Relaxed structures: Ga3AlAs3Sb

Shear strain was applied to Ga3AlAs3Sb between [0001] and [1-100]. The strain is the decrease of the right angle between them, in hundredths of a radian. Indices refer to the conventional cell of the ordered crystal (R3m). Only the atoms relaxed in the strained cells.

Ga3AlAs3Sb (R3m), relaxed in LDA (VASP):
{"group": "R3m", "cell": {"a": 4.057, "c": 39.781}, "sites": [["Al", "3a", 0, 0, 0.746], ["As", "3a", 0, 0, 0.0599], ["As", "3a", 0, 0, 0.3124], ["As", "3a", 0, 0, 0.5652], ["Ga", "3a", 0, 0, 0.2512], ["Ga", "3a", 0, 0, 0.5043], ["Ga", "3a", 0, 0, 0.9985], ["Sb", "3a", 0, 0, 0.8126]]}

Ga3AlAs3Sb (R3m), relaxed in GAM (VASP):
{"group": "R3m", "cell": {"a": 4.204, "c": 41.178}, "sites": [["Al", "3a", 0, 0, 0.7463], ["As", "3a", 0, 0, 0.0607], ["As", "3a", 0, 0, 0.3125], ["As", "3a", 0, 0, 0.5646], ["Ga", "3a", 0, 0, 0.2511], ["Ga", "3a", 0, 0, 0.5035], ["Ga", "3a", 0, 0, 0.999], ["Sb", "3a", 0, 0, 0.8122]]}

Ga3AlAs3Sb (R3m), +1.2% shear strain between [0001] and [1-100], relaxed in r2SCAN (our DFT code):
{"group": "Cm", "cell": {"a": 7.092, "b": 4.095, "c": 13.562, "beta": 99.35}, "sites": [["Al", "2a", 0.255, 0, 0.7618], ["As", "2a", 0.1875, 0.5, 0.0628], ["As", "2a", 0.4344, 0, 0.3049], ["As", "2a", 0.4403, 0.5, 0.8196], ["Ga", "2a", 0.0019, 0, 0.004], ["Ga", "2a", 0.2489, 0.5, 0.2465], ["Ga", "2a", 0.4957, 0, 0.4876], ["Sb", "2a", 0.1863, 0, 0.5627]]}

Ga3AlAs3Sb (R3m), +1.2% shear strain between [0001] and [1-100], relaxed in PBEsol (our DFT code):
{"group": "Cm", "cell": {"a": 7.081, "b": 4.088, "c": 13.539, "beta": 99.35}, "sites": [["Al", "2a", 0.2552, 0, 0.7618], ["As", "2a", 0.1876, 0.5, 0.0627], ["As", "2a", 0.4343, 0, 0.3047], ["As", "2a", 0.4405, 0.5, 0.8198], ["Ga", "2a", 0.0021, 0, 0.0042], ["Ga", "2a", 0.2489, 0.5, 0.2466], ["Ga", "2a", 0.4953, 0, 0.4874], ["Sb", "2a", 0.1861, 0, 0.5628]]}

Ga3AlAs3Sb (R3m), +1.2% shear strain between [0001] and [1-100], relaxed in LDA (VASP):
{"group": "Cm", "cell": {"a": 7.028, "b": 4.057, "c": 13.438, "beta": 99.35}, "sites": [["Al", "2a", 0.2553, 0, 0.762], ["As", "2a", 0.1877, 0.5, 0.0629], ["As", "2a", 0.4341, 0, 0.3045], ["As", "2a", 0.4407, 0.5, 0.8202], ["Ga", "2a", 0.0023, 0, 0.0045], ["Ga", "2a", 0.2489, 0.5, 0.2465], ["Ga", "2a", 0.4952, 0, 0.487], ["Sb", "2a", 0.1858, 0, 0.5623]]}

Ga3AlAs3Sb (R3m), +1.2% shear strain between [0001] and [1-100], relaxed in GAM (VASP):
{"group": "Cm", "cell": {"a": 7.282, "b": 4.204, "c": 13.911, "beta": 99.36}, "sites": [["Al", "2a", 0.2544, 0, 0.7611], ["As", "2a", 0.1875, 0.5, 0.0624], ["As", "2a", 0.4349, 0, 0.3061], ["As", "2a", 0.4395, 0.5, 0.8178], ["Ga", "2a", 0.0016, 0, 0.003], ["Ga", "2a", 0.249, 0.5, 0.2466], ["Ga", "2a", 0.4963, 0, 0.4894], ["Sb", "2a", 0.1868, 0, 0.5635]]}

Ga3AlAs3Sb (R3m), +1.2% shear strain between [0001] and [1-100], relaxed in HSE06 (our DFT code):
{"group": "Cm", "cell": {"a": 7.101, "b": 4.1, "c": 13.598, "beta": 99.34}, "sites": [["Al", "2a", 0.2548, 0, 0.7615], ["As", "2a", 0.1875, 0.5, 0.0627], ["As", "2a", 0.4345, 0, 0.3052], ["As", "2a", 0.4401, 0.5, 0.8194], ["Ga", "2a", 0.0018, 0, 0.0037], ["Ga", "2a", 0.249, 0.5, 0.2465], ["Ga", "2a", 0.4958, 0, 0.4879], ["Sb", "2a", 0.1864, 0, 0.563]]}

Ga3AlAs3Sb (R3m), +2.4% shear strain between [0001] and [1-100], relaxed in r2SCAN (our DFT code):
{"group": "Cm", "cell": {"a": 7.092, "b": 4.095, "c": 13.535, "beta": 98.68}, "sites": [["Al", "2a", 0.256, 0, 0.7618], ["As", "2a", 0.1875, 0.5, 0.0628], ["As", "2a", 0.4339, 0, 0.3049], ["As", "2a", 0.4406, 0.5, 0.8196], ["Ga", "2a", 0.0025, 0, 0.004], ["Ga", "2a", 0.249, 0.5, 0.2465], ["Ga", "2a", 0.4955, 0, 0.4876], ["Sb", "2a", 0.185, 0, 0.5627]]}

Ga3AlAs3Sb (R3m), +2.4% shear strain between [0001] and [1-100], relaxed in PBEsol (our DFT code):
{"group": "Cm", "cell": {"a": 7.081, "b": 4.088, "c": 13.511, "beta": 98.68}, "sites": [["Al", "2a", 0.2565, 0, 0.7618], ["As", "2a", 0.1875, 0.5, 0.0627], ["As", "2a", 0.4336, 0, 0.3047], ["As", "2a", 0.441, 0.5, 0.8197], ["Ga", "2a", 0.0028, 0, 0.0042], ["Ga", "2a", 0.2489, 0.5, 0.2466], ["Ga", "2a", 0.495, 0, 0.4874], ["Sb", "2a", 0.1846, 0, 0.5628]]}

Ga3AlAs3Sb (R3m), +2.4% shear strain between [0001] and [1-100], relaxed in LDA (VASP):
{"group": "Cm", "cell": {"a": 7.028, "b": 4.057, "c": 13.411, "beta": 98.68}, "sites": [["Al", "2a", 0.2567, 0, 0.762], ["As", "2a", 0.1876, 0.5, 0.0629], ["As", "2a", 0.4334, 0, 0.3045], ["As", "2a", 0.4413, 0.5, 0.8202], ["Ga", "2a", 0.0029, 0, 0.0045], ["Ga", "2a", 0.2489, 0.5, 0.2465], ["Ga", "2a", 0.4949, 0, 0.487], ["Sb", "2a", 0.1843, 0, 0.5624]]}

Ga3AlAs3Sb (R3m), +2.4% shear strain between [0001] and [1-100], relaxed in GAM (VASP):
{"group": "Cm", "cell": {"a": 7.282, "b": 4.204, "c": 13.883, "beta": 98.69}, "sites": [["Al", "2a", 0.2552, 0, 0.7611], ["As", "2a", 0.1875, 0.5, 0.0624], ["As", "2a", 0.4345, 0, 0.3061], ["As", "2a", 0.4398, 0.5, 0.8178], ["Ga", "2a", 0.0021, 0, 0.003], ["Ga", "2a", 0.2491, 0.5, 0.2466], ["Ga", "2a", 0.496, 0, 0.4894], ["Sb", "2a", 0.1856, 0, 0.5636]]}

Ga3AlAs3Sb (R3m), +2.4% shear strain between [0001] and [1-100], relaxed in HSE06 (our DFT code):
{"group": "Cm", "cell": {"a": 7.101, "b": 4.1, "c": 13.571, "beta": 98.67}, "sites": [["Al", "2a", 0.2558, 0, 0.7615], ["As", "2a", 0.1874, 0.5, 0.0627], ["As", "2a", 0.434, 0, 0.3052], ["As", "2a", 0.4405, 0.5, 0.8194], ["Ga", "2a", 0.0024, 0, 0.0037], ["Ga", "2a", 0.2491, 0.5, 0.2465], ["Ga", "2a", 0.4957, 0, 0.4879], ["Sb", "2a", 0.1852, 0, 0.5631]]}

Ga3AlAs3Sb (R3m), +3.6% shear strain between [0001] and [1-100], relaxed in r2SCAN (our DFT code):
{"group": "Cm", "cell": {"a": 7.093, "b": 4.095, "c": 13.508, "beta": 98.01}, "sites": [["Al", "2a", 0.2571, 0, 0.7618], ["As", "2a", 0.1874, 0.5, 0.0628], ["As", "2a", 0.4333, 0, 0.305], ["As", "2a", 0.441, 0.5, 0.8196], ["Ga", "2a", 0.003, 0, 0.004], ["Ga", "2a", 0.2491, 0.5, 0.2465], ["Ga", "2a", 0.4954, 0, 0.4876], ["Sb", "2a", 0.1838, 0, 0.5628]]}

Ga3AlAs3Sb (R3m), +3.6% shear strain between [0001] and [1-100], relaxed in PBEsol (our DFT code):
{"group": "Cm", "cell": {"a": 7.082, "b": 4.088, "c": 13.485, "beta": 98.01}, "sites": [["Al", "2a", 0.2578, 0, 0.7618], ["As", "2a", 0.1875, 0.5, 0.0627], ["As", "2a", 0.4329, 0, 0.3047], ["As", "2a", 0.4415, 0.5, 0.8197], ["Ga", "2a", 0.0034, 0, 0.0042], ["Ga", "2a", 0.2489, 0.5, 0.2466], ["Ga", "2a", 0.4948, 0, 0.4874], ["Sb", "2a", 0.1832, 0, 0.5629]]}

Ga3AlAs3Sb (R3m), +3.6% shear strain between [0001] and [1-100], relaxed in LDA (VASP):
{"group": "Cm", "cell": {"a": 7.029, "b": 4.057, "c": 13.385, "beta": 98.01}, "sites": [["Al", "2a", 0.258, 0, 0.7619], ["As", "2a", 0.1875, 0.5, 0.0629], ["As", "2a", 0.4327, 0, 0.3045], ["As", "2a", 0.4418, 0.5, 0.8202], ["Ga", "2a", 0.0036, 0, 0.0045], ["Ga", "2a", 0.2489, 0.5, 0.2465], ["Ga", "2a", 0.4946, 0, 0.487], ["Sb", "2a", 0.1829, 0, 0.5624]]}

Ga3AlAs3Sb (R3m), +3.6% shear strain between [0001] and [1-100], relaxed in GAM (VASP):
{"group": "Cm", "cell": {"a": 7.283, "b": 4.204, "c": 13.856, "beta": 98.02}, "sites": [["Al", "2a", 0.256, 0, 0.761], ["As", "2a", 0.1873, 0.5, 0.0625], ["As", "2a", 0.4342, 0, 0.3061], ["As", "2a", 0.4401, 0.5, 0.8177], ["Ga", "2a", 0.0024, 0, 0.003], ["Ga", "2a", 0.2493, 0.5, 0.2468], ["Ga", "2a", 0.4961, 0, 0.4893], ["Sb", "2a", 0.1846, 0, 0.5636]]}

Ga3AlAs3Sb (R3m), +3.6% shear strain between [0001] and [1-100], relaxed in HSE06 (our DFT code):
{"group": "Cm", "cell": {"a": 7.102, "b": 4.1, "c": 13.544, "beta": 98.0}, "sites": [["Al", "2a", 0.2568, 0, 0.7615], ["As", "2a", 0.1873, 0.5, 0.0627], ["As", "2a", 0.4335, 0, 0.3052], ["As", "2a", 0.4408, 0.5, 0.8194], ["Ga", "2a", 0.003, 0, 0.0037], ["Ga", "2a", 0.2492, 0.5, 0.2465], ["Ga", "2a", 0.4955, 0, 0.4879], ["Sb", "2a", 0.1839, 0, 0.5631]]}
